Tetragonal TiTa3Co8 from first principles

This crystal was derived from TiNb3Co8 (P-4m2; itself made from NbCo2 by substitution) by replacing Nb by Ta.

How was it computed?
The geometry is from PBEsol (VASP, 450 eV cutoff) under symmetry constraints. Single-point runs followed with r2SCAN (VASP). Values from the machine-learned potential MACE-MPA-0 follow a separate relaxation.

Computing times, on virtual CPUs of a shared server
Method | k-points | One run
PBEsol (VASP) | 6×6×5 | 4.6 min on 2 CPUs
r2SCAN (VASP) | 6×6×5 | 5.4 min on 8 CPUs
MACE-MPA-0 | n/a | under 1 s on 1 CPU
One run is the wall time to compute the 12-atom cell from scratch, at fixed geometry with those k-points, plus any analysis of its bands, orbitals and charges, which differs between methods.

The density of states is a broadened average over interpolated bands, and can be 20% or more from the value at the Fermi level itself. Bulk TiTa3Co8 was computed with parallel spins. At its relaxed geometry under PBEsol, one antiparallel start ends within 15 meV per magnetic atom, so the true order is left open.

Where are the atoms?
The crystal is tetragonal, P-4m2 (No. 115), with a = 4.678 Å, c = 6.616 Å. Its sites are Ti 1c (1/2, 1/2, 1/2); Co 4j (0, 0.251, 0.375), 4k (0.250, 1/2, 0.125); Ta 1a (0, 0, 0), 2g (1/2, 0, 0.255).

What does the calculation predict?
Property | PBEsol | MACE-MPA-0 | r2SCAN
Formation energy (eV/atom) | −0.280 | −0.242 | n/a
Spin moment per atom (μB) | 0.19 | n/a | 0.91
Volume per atom (Å³) | 12.06 | 12.67 | n/a
Bulk modulus (GPa) | n/a | 224 | n/a
Density of states within 0.4 eV of E_F (states/eV per atom) | 1.40 | n/a | 1.08

It has no band gap in PBEsol, and the states at the Fermi level are mainly Co d.

What is known of its stability?
At 0 K, MACE-MPA-0 finds no imaginary vibration in a supercell of 48 atoms.